Relaxed structures: MoN

In MoN, every Mo atom was replaced by Ti, Cr or W. Each began in the structure of MoN, and the atoms and the lattice relaxed within its symmetry.

TiN (I4/mmm), spin-polarized, unstable to distortion according to a learned potential, relaxed in PBE+D3(BJ) (VASP):
{"group": "I4/mmm", "cell": {"a": 2.903, "c": 10.522}, "sites": [["N", "4e", 0, 0, 0.3509], ["Ti", "4e", 0, 0, 0.1527]]}

CrN (I4/mmm), relaxed in PBE+D3(BJ) (VASP):
{"group": "I4/mmm", "cell": {"a": 2.634, "c": 10.703}, "sites": [["Cr", "4e", 0, 0, 0.3991], ["N", "4e", 0, 0, 0.1437]]}

WN (I4/mmm), relaxed in PBE+D3(BJ) (VASP):
{"group": "I4/mmm", "cell": {"a": 2.825, "c": 11.779}, "sites": [["N", "4e", 0, 0, 0.1559], ["W", "4e", 0, 0, 0.3943]]}

CrN (I4/mmm), held on the lattice of MoN, relaxed in PBE+D3(BJ) (VASP) (doubtful):
{"group": "I4/mmm", "cell": {"a": 2.842, "c": 11.345}, "sites": [["Cr", "4e", 0, 0, 0.4047], ["N", "4e", 0, 0, 0.1216]]}
